Relaxed structures: Ni5GeAs2

The outermost plane of As on both faces of a (001) film of Ni5GeAs2 was replaced by P, Sb or Bi. The film has 16 atoms in its cell. They relaxed, at the in-plane lattice that an earlier step gave it.

A (001) film of Ni5GeAs2, about 11 Å thick (on the ordered crystal's own axes), relaxed in PBEsol (our DFT code):
16
Lattice="4.9623 0 0 0 3.5806 0 0 0 23.3342" pbc="T T F"
As 2.481 1.79 6.564
Ni 1.26 0 7.626
Ni 3.702 0 7.626
Ge 0 1.79 8.707
Ni 2.481 1.79 8.9
Ni 1.236 0 10.136
Ni 3.726 0 10.136
As 2.481 1.79 11.233
As 0 0 12.101
Ni 1.245 1.79 13.198
Ni 3.717 1.79 13.198
Ni 0 0 14.434
Ge 2.481 0 14.627
Ni 1.221 1.79 15.708
Ni 3.741 1.79 15.708
As 0 0 16.77

A (001) film of Ni5GeAs2, about 11 Å thick (on the ordered crystal's own axes), relaxed in r2SCAN (our DFT code):
16
Lattice="4.9623 0 0 0 3.5806 0 0 0 23.3342" pbc="T T F"
As 2.481 1.79 6.535
Ni 1.263 0 7.609
Ni 3.699 0 7.609
Ge 0 1.79 8.685
Ni 2.481 1.79 8.885
Ni 1.233 0 10.139
Ni 3.729 0 10.139
As 2.481 1.79 11.221
As 0 0 12.113
Ni 1.248 1.79 13.196
Ni 3.714 1.79 13.196
Ni 0 0 14.45
Ge 2.481 0 14.649
Ni 1.218 1.79 15.726
Ni 3.744 1.79 15.726
As 0 0 16.799

A (001) film of Ni5GeAs2, about 11 Å thick (on the ordered crystal's own axes), relaxed in LDA (CP2K):
16
Lattice="4.9623 0 0 0 3.5806 0 0 0 23.3342" pbc="T T F"
As 2.481 1.79 6.629
Ni 1.263 0 7.706
Ni 3.699 0 7.706
Ge 0 1.79 8.712
Ni 2.481 1.79 8.945
Ni 1.238 0 10.149
Ni 3.724 0 10.149
As 2.481 1.79 11.243
As 0 0 12.091
Ni 1.243 1.79 13.185
Ni 3.719 1.79 13.185
Ni 0 0 14.389
Ge 2.481 0 14.622
Ni 1.218 1.79 15.628
Ni 3.744 1.79 15.628
As 0 0 16.706

A (001) film of Ni5GeAs2, about 11 Å thick (on the ordered crystal's own axes), with P for the outermost As, relaxed in PBEsol (our DFT code):
16
Lattice="4.9623 0 0 0 3.5806 0 0 0 23.2061" pbc="T T F"
P 2.481 1.79 6.679
Ni 1.284 0 7.519
Ni 3.679 0 7.519
Ge 0 1.79 8.639
Ni 2.481 1.79 8.848
Ni 1.237 0 10.059
Ni 3.725 0 10.059
As 2.481 1.79 11.188
As 0 0 12.018
Ni 1.244 1.79 13.147
Ni 3.718 1.79 13.147
Ni 0 0 14.358
Ge 2.481 0 14.567
Ni 1.198 1.79 15.688
Ni 3.765 1.79 15.688
P 0 0 16.527

A (001) film of Ni5GeAs2, about 11 Å thick (on the ordered crystal's own axes), with P for the outermost As, relaxed in r2SCAN (our DFT code):
16
Lattice="4.9623 0 0 0 3.5806 0 0 0 23.2061" pbc="T T F"
P 2.481 1.79 6.653
Ni 1.285 0 7.501
Ni 3.677 0 7.501
Ge 0 1.79 8.62
Ni 2.481 1.79 8.831
Ni 1.235 0 10.062
Ni 3.728 0 10.062
As 2.481 1.79 11.176
As 0 0 12.03
Ni 1.247 1.79 13.145
Ni 3.716 1.79 13.145
Ni 0 0 14.375
Ge 2.481 0 14.586
Ni 1.196 1.79 15.705
Ni 3.766 1.79 15.705
P 0 0 16.553

A (001) film of Ni5GeAs2, about 11 Å thick (on the ordered crystal's own axes), with P for the outermost As, relaxed in LDA (CP2K):
16
Lattice="4.9623 0 0 0 3.5806 0 0 0 23.2061" pbc="T T F"
P 2.481 1.79 6.738
Ni 1.288 0 7.603
Ni 3.674 0 7.603
Ge 0 1.79 8.658
Ni 2.481 1.79 8.892
Ni 1.239 0 10.068
Ni 3.723 0 10.068
As 2.481 1.79 11.198
As 0 0 12.008
Ni 1.242 1.79 13.138
Ni 3.72 1.79 13.138
Ni 0 0 14.314
Ge 2.481 0 14.548
Ni 1.193 1.79 15.603
Ni 3.77 1.79 15.603
P 0 0 16.468

A (001) film of Ni5GeAs2, about 11 Å thick (on the ordered crystal's own axes), with Sb for the outermost As, relaxed in PBEsol (our DFT code):
16
Lattice="4.9623 0 0 0 3.5806 0 0 0 23.2061" pbc="T T F"
Sb 2.481 1.79 6.212
Ni 1.245 0 7.598
Ni 3.717 0 7.598
Ge 0 1.79 8.633
Ni 2.481 1.79 8.819
Ni 1.234 0 10.097
Ni 3.728 0 10.097
As 2.481 1.79 11.144
As 0 0 12.062
Ni 1.247 1.79 13.109
Ni 3.715 1.79 13.109
Ni 0 0 14.387
Ge 2.481 0 14.573
Ni 1.236 1.79 15.608
Ni 3.726 1.79 15.608
Sb 0 0 16.995

A (001) film of Ni5GeAs2, about 11 Å thick (on the ordered crystal's own axes), with Sb for the outermost As, relaxed in r2SCAN (our DFT code):
16
Lattice="4.9623 0 0 0 3.5806 0 0 0 23.2061" pbc="T T F"
Sb 2.481 1.79 6.172
Ni 1.25 0 7.58
Ni 3.713 0 7.58
Ge 0 1.79 8.602
Ni 2.481 1.79 8.803
Ni 1.231 0 10.101
Ni 3.732 0 10.101
As 2.481 1.79 11.129
As 0 0 12.077
Ni 1.251 1.79 13.105
Ni 3.712 1.79 13.105
Ni 0 0 14.403
Ge 2.481 0 14.604
Ni 1.232 1.79 15.626
Ni 3.731 1.79 15.626
Sb 0 0 17.034

A (001) film of Ni5GeAs2, about 11 Å thick (on the ordered crystal's own axes), with Sb for the outermost As, relaxed in LDA (CP2K):
16
Lattice="4.9623 0 0 0 3.5806 0 0 0 23.2061" pbc="T T F"
Sb 2.481 1.79 6.268
Ni 1.247 0 7.682
Ni 3.715 0 7.682
Ge 0 1.79 8.647
Ni 2.481 1.79 8.858
Ni 1.236 0 10.112
Ni 3.726 0 10.112
As 2.481 1.79 11.151
As 0 0 12.055
Ni 1.245 1.79 13.094
Ni 3.717 1.79 13.094
Ni 0 0 14.348
Ge 2.481 0 14.559
Ni 1.234 1.79 15.524
Ni 3.728 1.79 15.524
Sb 0 0 16.938

A (001) film of Ni5GeAs2, about 11 Å thick (on the ordered crystal's own axes), with Bi for the outermost As, relaxed in PBEsol (our DFT code):
16
Lattice="4.9623 0 0 0 3.5806 0 0 0 23.2061" pbc="T T F"
Bi 2.481 1.79 6.067
Ni 1.244 0 7.623
Ni 3.718 0 7.623
Ge 0 1.79 8.613
Ni 2.481 1.79 8.817
Ni 1.232 0 10.111
Ni 3.73 0 10.111
As 2.481 1.79 11.131
As 0 0 12.075
Ni 1.249 1.79 13.096
Ni 3.713 1.79 13.096
Ni 0 0 14.389
Ge 2.481 0 14.593
Ni 1.237 1.79 15.583
Ni 3.726 1.79 15.583
Bi 0 0 17.139

A (001) film of Ni5GeAs2, about 11 Å thick (on the ordered crystal's own axes), with Bi for the outermost As, relaxed in r2SCAN (our DFT code):
16
Lattice="4.9623 0 0 0 3.5806 0 0 0 23.2061" pbc="T T F"
Bi 2.481 1.79 6.028
Ni 1.249 0 7.604
Ni 3.713 0 7.604
Ge 0 1.79 8.584
Ni 2.481 1.79 8.803
Ni 1.229 0 10.112
Ni 3.734 0 10.112
As 2.481 1.79 11.117
As 0 0 12.089
Ni 1.252 1.79 13.094
Ni 3.71 1.79 13.094
Ni 0 0 14.403
Ge 2.481 0 14.622
Ni 1.232 1.79 15.602
Ni 3.73 1.79 15.602
Bi 0 0 17.178

A (001) film of Ni5GeAs2, about 11 Å thick (on the ordered crystal's own axes), with Bi for the outermost As, relaxed in LDA (CP2K):
16
Lattice="4.9623 0 0 0 3.5806 0 0 0 23.2061" pbc="T T F"
Bi 2.481 1.79 6.131
Ni 1.247 0 7.704
Ni 3.715 0 7.704
Ge 0 1.79 8.626
Ni 2.481 1.79 8.854
Ni 1.235 0 10.126
Ni 3.727 0 10.126
As 2.481 1.79 11.139
As 0 0 12.067
Ni 1.246 1.79 13.08
Ni 3.716 1.79 13.08
Ni 0 0 14.353
Ge 2.481 0 14.58
Ni 1.234 1.79 15.502
Ni 3.729 1.79 15.502
Bi 0 0 17.075
